Relaxed structures: LaCuOSe

Biaxial strain was applied to LaCuOSe in the (001) plane. Positive strain is tensile. Indices refer to the conventional cell of the ordered crystal (P4/nmm). The atoms and the rest of the lattice relaxed, so that the only stress is the imposed one.

LaCuOSe (P4/nmm), relaxed in PBEsol (VASP):
{"group": "P4/nmm", "origin": 2, "cell": {"a": 4.017, "c": 8.642}, "sites": [["Cu", "2b", 0.25, 0.75, 0.5], ["La", "2c", 0.25, 0.25, 0.8575], ["O", "2a", 0.25, 0.75, 0], ["Se", "2c", 0.25, 0.25, 0.3309]]}

LaCuOSe (P4/nmm), relaxed in r2SCAN+D3(BJ) (VASP):
{"group": "P4/nmm", "origin": 2, "cell": {"a": 4.036, "c": 8.725}, "sites": [["Cu", "2b", 0.25, 0.75, 0.5], ["La", "2c", 0.25, 0.25, 0.8584], ["O", "2a", 0.25, 0.75, 0], ["Se", "2c", 0.25, 0.25, 0.3319]]}

LaCuOSe (P4/nmm), -0.8% biaxial strain in the (001) plane, relaxed in PBEsol (VASP):
{"group": "P4/nmm", "origin": 2, "cell": {"a": 3.985, "c": 8.725}, "sites": [["Cu", "2b", 0.25, 0.75, 0.5], ["La", "2c", 0.25, 0.25, 0.8572], ["O", "2a", 0.25, 0.75, 0], ["Se", "2c", 0.25, 0.25, 0.3307]]}

LaCuOSe (P4/nmm), -0.8% biaxial strain in the (001) plane, relaxed in r2SCAN+D3(BJ) (VASP):
{"group": "P4/nmm", "origin": 2, "cell": {"a": 4.004, "c": 8.805}, "sites": [["Cu", "2b", 0.25, 0.75, 0.5], ["La", "2c", 0.25, 0.25, 0.8581], ["O", "2a", 0.25, 0.75, 0], ["Se", "2c", 0.25, 0.25, 0.3317]]}

LaCuOSe (P4/nmm), -1.6% biaxial strain in the (001) plane, relaxed in PBEsol (VASP):
{"group": "P4/nmm", "origin": 2, "cell": {"a": 3.952, "c": 8.808}, "sites": [["Cu", "2b", 0.25, 0.75, 0.5], ["La", "2c", 0.25, 0.25, 0.857], ["O", "2a", 0.25, 0.75, 0], ["Se", "2c", 0.25, 0.25, 0.3305]]}

LaCuOSe (P4/nmm), -1.6% biaxial strain in the (001) plane, relaxed in r2SCAN+D3(BJ) (VASP):
{"group": "P4/nmm", "origin": 2, "cell": {"a": 3.971, "c": 8.886}, "sites": [["Cu", "2b", 0.25, 0.75, 0.5], ["La", "2c", 0.25, 0.25, 0.8578], ["O", "2a", 0.25, 0.75, 0], ["Se", "2c", 0.25, 0.25, 0.3315]]}

LaCuOSe (P4/nmm), -2.4% biaxial strain in the (001) plane, relaxed in PBEsol (VASP):
{"group": "P4/nmm", "origin": 2, "cell": {"a": 3.92, "c": 8.892}, "sites": [["Cu", "2b", 0.25, 0.75, 0.5], ["La", "2c", 0.25, 0.25, 0.8568], ["O", "2a", 0.25, 0.75, 0], ["Se", "2c", 0.25, 0.25, 0.3304]]}

LaCuOSe (P4/nmm), -2.4% biaxial strain in the (001) plane, relaxed in r2SCAN+D3(BJ) (VASP):
{"group": "P4/nmm", "origin": 2, "cell": {"a": 3.939, "c": 8.969}, "sites": [["Cu", "2b", 0.25, 0.75, 0.5], ["La", "2c", 0.25, 0.25, 0.8577], ["O", "2a", 0.25, 0.75, 0], ["Se", "2c", 0.25, 0.25, 0.3313]]}

LaCuOSe (P4/nmm), -2.4% biaxial strain in the (001) plane, other dimensions held, relaxed in PBEsol (VASP):
{"group": "P4/nmm", "origin": 2, "cell": {"a": 3.92, "c": 8.642}, "sites": [["Cu", "2b", 0.25, 0.75, 0.5], ["La", "2c", 0.25, 0.25, 0.8543], ["O", "2a", 0.25, 0.75, 0], ["Se", "2c", 0.25, 0.25, 0.3289]]}

LaCuOSe (P4/nmm), -2.4% biaxial strain in the (001) plane, other dimensions held, relaxed in r2SCAN+D3(BJ) (VASP):
{"group": "P4/nmm", "origin": 2, "cell": {"a": 3.939, "c": 8.726}, "sites": [["Cu", "2b", 0.25, 0.75, 0.5], ["La", "2c", 0.25, 0.25, 0.8553], ["O", "2a", 0.25, 0.75, 0], ["Se", "2c", 0.25, 0.25, 0.3302]]}
